Relaxed structures: CoRu3Si4

A uniaxial stress strained CoRu3Si4 along [100]. Positive strain is tensile. Indices refer to the conventional cell of the ordered crystal (Pm). The atoms and the rest of the lattice relaxed, so that the only stress is the imposed one.

CoRu3Si4 (Pm), -1.5% uniaxial strain along [100], spin-polarized, relaxed in PBE (VASP):
{"group": "Pm", "cell": {"a": 5.6, "b": 2.977, "c": 6.317, "beta": 90.03}, "sites": [["Co", "1a", 0.0079, 0, 0.798], ["Ru", "1a", 0.5088, 0, 0.696], ["Ru", "1b", 0.4924, 0.5, 0.3043], ["Ru", "1b", 0.992, 0.5, 0.1975], ["Si", "1a", 0.1802, 0, 0.4502], ["Si", "1a", 0.6877, 0, 0.0479], ["Si", "1b", 0.308, 0.5, 0.9435], ["Si", "1b", 0.8229, 0.5, 0.5626]]}

CoRu3Si4 (Pm), -0.75% uniaxial strain along [100], spin-polarized, relaxed in PBE (VASP):
{"group": "Pm", "cell": {"a": 5.643, "b": 2.968, "c": 6.302, "beta": 90.03}, "sites": [["Co", "1a", 0.0082, 0, 0.7984], ["Ru", "1a", 0.5092, 0, 0.6956], ["Ru", "1b", 0.4919, 0.5, 0.3046], ["Ru", "1b", 0.9918, 0.5, 0.197], ["Si", "1a", 0.1805, 0, 0.4504], ["Si", "1a", 0.688, 0, 0.048], ["Si", "1b", 0.3078, 0.5, 0.9436], ["Si", "1b", 0.8226, 0.5, 0.5624]]}

CoRu3Si4 (Pm), +0.75% uniaxial strain along [100], spin-polarized, relaxed in PBE (VASP):
{"group": "Pm", "cell": {"a": 5.728, "b": 2.951, "c": 6.273, "beta": 90.03}, "sites": [["Co", "1a", 0.0088, 0, 0.7993], ["Ru", "1a", 0.5101, 0, 0.6948], ["Ru", "1b", 0.4908, 0.5, 0.3052], ["Ru", "1b", 0.9912, 0.5, 0.196], ["Si", "1a", 0.181, 0, 0.4507], ["Si", "1a", 0.6886, 0, 0.0484], ["Si", "1b", 0.3074, 0.5, 0.9437], ["Si", "1b", 0.822, 0.5, 0.562]]}

CoRu3Si4 (Pm), +1.5% uniaxial strain along [100], spin-polarized, relaxed in PBE (VASP):
{"group": "Pm", "cell": {"a": 5.771, "b": 2.943, "c": 6.259, "beta": 90.04}, "sites": [["Co", "1a", 0.0092, 0, 0.7998], ["Ru", "1a", 0.5105, 0, 0.6944], ["Ru", "1b", 0.4902, 0.5, 0.3055], ["Ru", "1b", 0.9909, 0.5, 0.1955], ["Si", "1a", 0.1813, 0, 0.4508], ["Si", "1a", 0.6889, 0, 0.0486], ["Si", "1b", 0.3072, 0.5, 0.9436], ["Si", "1b", 0.8217, 0.5, 0.5618]]}

CoRu3Si4 (Pm), +1.5% uniaxial strain along [100], other dimensions held, spin-polarized, relaxed in PBE (VASP):
{"group": "Pm", "cell": {"a": 5.771, "b": 2.96, "c": 6.288, "beta": 90.03}, "sites": [["Co", "1a", 0.0088, 0, 0.7991], ["Ru", "1a", 0.5101, 0, 0.6949], ["Ru", "1b", 0.4907, 0.5, 0.3053], ["Ru", "1b", 0.9912, 0.5, 0.1959], ["Si", "1a", 0.1817, 0, 0.4503], ["Si", "1a", 0.689, 0, 0.0489], ["Si", "1b", 0.3072, 0.5, 0.9436], ["Si", "1b", 0.8213, 0.5, 0.5619]]}
